Relaxed structures: Cu3VTe4

In Cu3VTe4, one Cu atom in 12 was replaced by Ni, Zn or Pt. All runs used one cell of 32 atoms, in which the atoms and the lattice relaxed.

Ni substituting for Cu in Cu3VTe4 (P-43m), 1 in 12, spin-polarized, relaxed in r2SCAN:
{"group": "I-42m", "cell": {"a": 11.806, "c": 11.745}, "sites": [["Cu", "2a", 0, 0, 0], ["Cu", "4c", 0, 0.5, 0], ["Cu", "16j", 0.0006, 0.2493, 0.7486], ["Ni", "2b", 0, 0, 0.5], ["Te", "8i", 0.1232, 0.1232, 0.62], ["Te", "8i", 0.1254, 0.1254, 0.1251], ["Te", "16j", 0.1252, 0.3741, 0.8749], ["V", "4d", 0, 0.5, 0.25], ["V", "4e", 0, 0, 0.2512]]}

Ni substituting for Cu in Cu3VTe4 (P-43m), 1 in 12, spin-polarized, relaxed in PBEsol:
{"group": "I-42m", "cell": {"a": 11.587, "c": 11.541}, "sites": [["Cu", "2a", 0, 0, 0], ["Cu", "4c", 0, 0.5, 0], ["Cu", "16j", 0.001, 0.2491, 0.7486], ["Ni", "2b", 0, 0, 0.5], ["Te", "8i", 0.1256, 0.1256, 0.6173], ["Te", "8i", 0.1278, 0.1278, 0.1227], ["Te", "16j", 0.1278, 0.3717, 0.8774], ["V", "4d", 0, 0.5, 0.25], ["V", "4e", 0, 0, 0.2513]]}

Zn substituting for Cu in Cu3VTe4 (P-43m), 1 in 12, spin-polarized, relaxed in r2SCAN:
{"group": "I-42m", "cell": {"a": 11.789, "c": 12.012}, "sites": [["Cu", "2a", 0, 0, 0], ["Cu", "4c", 0, 0.5, 0], ["Cu", "16j", 0.0026, 0.2506, 0.2482], ["Te", "8i", 0.1261, 0.1261, 0.63], ["Te", "8i", 0.1271, 0.1271, 0.1213], ["Te", "16j", 0.1246, 0.3751, 0.8744], ["V", "4d", 0, 0.5, 0.25], ["V", "4e", 0, 0, 0.2408], ["Zn", "2b", 0, 0, 0.5]]}

Zn substituting for Cu in Cu3VTe4 (P-43m), 1 in 12, spin-polarized, relaxed in PBEsol:
{"group": "I-42m", "cell": {"a": 11.584, "c": 11.765}, "sites": [["Cu", "2a", 0, 0, 0], ["Cu", "4c", 0, 0.5, 0], ["Cu", "16j", 0.0023, 0.2507, 0.2483], ["Te", "8i", 0.1287, 0.1287, 0.12], ["Te", "8i", 0.1294, 0.1294, 0.6281], ["Te", "16j", 0.1271, 0.3726, 0.8771], ["V", "4d", 0, 0.5, 0.25], ["V", "4e", 0, 0, 0.2432], ["Zn", "2b", 0, 0, 0.5]]}

Pt substituting for Cu in Cu3VTe4 (P-43m), 1 in 12, relaxed in r2SCAN:
{"group": "I-42m", "cell": {"a": 11.828, "c": 11.832}, "sites": [["Cu", "2a", 0, 0, 0], ["Cu", "4c", 0, 0.5, 0], ["Cu", "16j", 0.0001, 0.2507, 0.7521], ["Pt", "2b", 0, 0, 0.5], ["Te", "8i", 0.1253, 0.1253, 0.124], ["Te", "8i", 0.1269, 0.1269, 0.6284], ["Te", "16j", 0.1242, 0.3743, 0.3748], ["V", "4d", 0, 0.5, 0.25], ["V", "4e", 0, 0, 0.2497]]}

Pt substituting for Cu in Cu3VTe4 (P-43m), 1 in 12, relaxed in PBEsol:
{"group": "I-42m", "cell": {"a": 11.61, "c": 11.641}, "sites": [["Cu", "2a", 0, 0, 0], ["Cu", "4c", 0, 0.5, 0], ["Cu", "16j", 0.0001, 0.2506, 0.2476], ["Pt", "2b", 0, 0, 0.5], ["Te", "8i", 0.1278, 0.1278, 0.1213], ["Te", "8i", 0.1298, 0.1298, 0.6267], ["Te", "16j", 0.1265, 0.3718, 0.3773], ["V", "4d", 0, 0.5, 0.25], ["V", "4e", 0, 0, 0.2493]]}
